HfAg4Zn (F-43m)

HfAg4Zn was modelled from HfCu4Zn (F-43m) by replacing Cu by Li, then replacing Li by Ag.

VASP relaxed the cell in r2SCAN, with PBE PAW potentials (Zn, Ag, Hf_pv), a 520 eV cutoff, Gaussian smearing of 0.1 eV. That geometry also served for the hybrid HSE06 (VASP). A copy was also relaxed with PBEsol (VASP) and the machine-learned potential PET-OMat-S.

Computing times, on virtual CPUs of a shared Intel Xeon server
Method | k-points | One run
r2SCAN (VASP) | 9×9×9 | not given
r2SCAN (GPAW) | 9×9×9 | 1.8 min on 4 CPUs
PBEsol (VASP) | 9×9×9 | not given
SCAN (GPAW) | 9×9×9 | 4.1 min on 2 CPUs
HSE06 (VASP) | 8×8×8 | not given
PET-OMat-S | n/a | under 1 s on 1 CPU
One run is the wall time to compute the 6-atom cell from scratch, at fixed geometry with those k-points, plus any analysis of its bands, orbitals and charges, which differs between methods. HSE06 (VASP) takes its exact exchange from every second k-point along each axis.

A machine-learned potential finds that this structure, once disturbed, distorts and gains at least 128 meV per atom. HSE06 tends to make a metal's bands too wide and its moments too large, so a GGA is often nearer to measurement. The density of states is a broadened average over interpolated bands, and can be 20% or more from the value at the Fermi level itself.

data_HfAg4Zn
_symmetry_space_group_name_H-M 'F-43m'
_symmetry_Int_Tables_number 216
_cell_length_a 7.568
_cell_length_b 7.568
_cell_length_c 7.568
_cell_angle_alpha 90
_cell_angle_beta 90
_cell_angle_gamma 90
loop_
_atom_site_label
_atom_site_fract_x
_atom_site_fract_y
_atom_site_fract_z
Ag1 0.125 0.125 0.625
Zn1 0.25 0.25 0.25
Hf1 0 0 0

Property | Method and value
Formation energy (eV/atom) | r2SCAN gives 0.200, PBEsol gives 0.143, PET-OMat-S gives 0.159
Volume per atom (Å³) | r2SCAN gives 18.06, PBEsol gives 17.59, PET-OMat-S gives 18.68
Bulk modulus (GPa) | PET-OMat-S gives 92
Density of states at E_F (states/eV per atom) | r2SCAN gives 0.28, HSE06 gives 0.20, PBEsol gives 0.28

It has no band gap in r2SCAN, and the states at the Fermi level are mainly Hf d and Ag p. It has none in HSE06 either.

At 0 K, PET-OMat-S finds it unstable, with imaginary vibration at the zone centre (down to 46i cm⁻¹). In r2SCAN it is unstable against its elements.